Relaxed structures: IrPd2NiGe2

A uniaxial stress strained IrPd2NiGe2 along [100]. Positive strain is tensile. The atoms and the rest of the lattice relaxed, so that the only stress is the imposed one.

IrPd2NiGe2 (P-4m2), -2.4% uniaxial strain along [100], relaxed in PBEsol (VASP):
{"group": "Pmm2", "cell": {"a": 3.584, "b": 3.726, "c": 6.39}, "sites": [["Ge", "1b", 0, 0.5, 0.7504], ["Ge", "1c", 0.5, 0, 0.2506], ["Ir", "1a", 0, 0, 0.9966], ["Ni", "1d", 0.5, 0.5, 0.0048], ["Pd", "1b", 0, 0.5, 0.3694], ["Pd", "1c", 0.5, 0, 0.6282]]}

IrPd2NiGe2 (P-4m2), -2.4% uniaxial strain along [100], relaxed in PBE (SIESTA):
{"group": "Pmm2", "cell": {"a": 3.64, "b": 3.782, "c": 6.521}, "sites": [["Ge", "1b", 0, 0.5, 0.7499], ["Ge", "1c", 0.5, 0, 0.2508], ["Ir", "1a", 0, 0, 0.9967], ["Ni", "1d", 0.5, 0.5, 0.0043], ["Pd", "1b", 0, 0.5, 0.3683], ["Pd", "1c", 0.5, 0, 0.63]]}

IrPd2NiGe2 (P-4m2), -1.2% uniaxial strain along [100], relaxed in PBEsol (VASP):
{"group": "Pmm2", "cell": {"a": 3.629, "b": 3.7, "c": 6.372}, "sites": [["Ge", "1b", 0, 0.5, 0.7502], ["Ge", "1c", 0.5, 0, 0.2502], ["Ir", "1a", 0, 0, 0.9984], ["Ni", "1d", 0.5, 0.5, 0.0023], ["Pd", "1b", 0, 0.5, 0.3693], ["Pd", "1c", 0.5, 0, 0.6296]]}

IrPd2NiGe2 (P-4m2), -1.2% uniaxial strain along [100], relaxed in PBE (SIESTA):
{"group": "Pmm2", "cell": {"a": 3.685, "b": 3.753, "c": 6.505}, "sites": [["Ge", "1b", 0, 0.5, 0.7498], ["Ge", "1c", 0.5, 0, 0.2505], ["Ir", "1a", 0, 0, 0.9984], ["Ni", "1d", 0.5, 0.5, 0.0023], ["Pd", "1b", 0, 0.5, 0.368], ["Pd", "1c", 0.5, 0, 0.631]]}

IrPd2NiGe2 (P-4m2), +1.2% uniaxial strain along [100], relaxed in PBEsol (VASP):
{"group": "Pmm2", "cell": {"a": 3.645, "b": 3.717, "c": 6.344}, "sites": [["Ge", "1b", 0, 0.5, 0.7507], ["Ge", "1c", 0.5, 0, 0.2499], ["Ir", "1a", 0, 0, 0.9984], ["Ni", "1d", 0.5, 0.5, 0.0022], ["Pd", "1b", 0, 0.5, 0.3686], ["Pd", "1c", 0.5, 0, 0.6303]]}

IrPd2NiGe2 (P-4m2), +1.2% uniaxial strain along [100], relaxed in PBE (SIESTA):
{"group": "Pmm2", "cell": {"a": 3.703, "b": 3.774, "c": 6.474}, "sites": [["Ge", "1b", 0, 0.5, 0.7502], ["Ge", "1c", 0.5, 0, 0.2502], ["Ir", "1a", 0, 0, 0.9984], ["Ni", "1d", 0.5, 0.5, 0.0021], ["Pd", "1b", 0, 0.5, 0.367], ["Pd", "1c", 0.5, 0, 0.6321]]}

IrPd2NiGe2 (P-4m2), +2.4% uniaxial strain along [100], relaxed in PBEsol (VASP):
{"group": "Pmm2", "cell": {"a": 3.617, "b": 3.761, "c": 6.334}, "sites": [["Ge", "1b", 0, 0.5, 0.7512], ["Ge", "1c", 0.5, 0, 0.2499], ["Ir", "1a", 0, 0, 0.9969], ["Ni", "1d", 0.5, 0.5, 0.0042], ["Pd", "1b", 0, 0.5, 0.3679], ["Pd", "1c", 0.5, 0, 0.6298]]}

IrPd2NiGe2 (P-4m2), +2.4% uniaxial strain along [100], relaxed in PBE (Quantum ESPRESSO):
{"group": "Pmm2", "cell": {"a": 3.675, "b": 3.817, "c": 6.401}, "sites": [["Ge", "1b", 0, 0.5, 0.753], ["Ge", "1c", 0.5, 0, 0.248], ["Ir", "1a", 0, 0, 0.9972], ["Ni", "1d", 0.5, 0.5, 0.0038], ["Pd", "1b", 0, 0.5, 0.3688], ["Pd", "1c", 0.5, 0, 0.6291]]}

IrPd2NiGe2 (P-4m2), +2.4% uniaxial strain along [100], relaxed in r2SCAN (VASP):
{"group": "Pmm2", "cell": {"a": 3.656, "b": 3.795, "c": 6.337}, "sites": [["Ge", "1b", 0, 0.5, 0.7542], ["Ge", "1c", 0.5, 0, 0.2469], ["Ir", "1a", 0, 0, 0.9973], ["Ni", "1d", 0.5, 0.5, 0.0037], ["Pd", "1b", 0, 0.5, 0.3707], ["Pd", "1c", 0.5, 0, 0.6272]]}

IrPd2NiGe2 (P-4m2), +2.4% uniaxial strain along [100], other dimensions held, relaxed in PBEsol (VASP):
{"group": "Pmm2", "cell": {"a": 3.673, "b": 3.761, "c": 6.356}, "sites": [["Ge", "1b", 0, 0.5, 0.752], ["Ge", "1c", 0.5, 0, 0.2486], ["Ir", "1a", 0, 0, 0.9982], ["Ni", "1d", 0.5, 0.5, 0.0025], ["Pd", "1b", 0, 0.5, 0.3686], ["Pd", "1c", 0.5, 0, 0.6301]]}

IrPd2NiGe2 (P-4m2), +2.4% uniaxial strain along [100], other dimensions held, relaxed in PBE (SIESTA):
{"group": "Pmm2", "cell": {"a": 3.73, "b": 3.819, "c": 6.483}, "sites": [["Ge", "1b", 0, 0.5, 0.7517], ["Ge", "1c", 0.5, 0, 0.2488], ["Ir", "1a", 0, 0, 0.9981], ["Ni", "1d", 0.5, 0.5, 0.0026], ["Pd", "1b", 0, 0.5, 0.367], ["Pd", "1c", 0.5, 0, 0.6318]]}
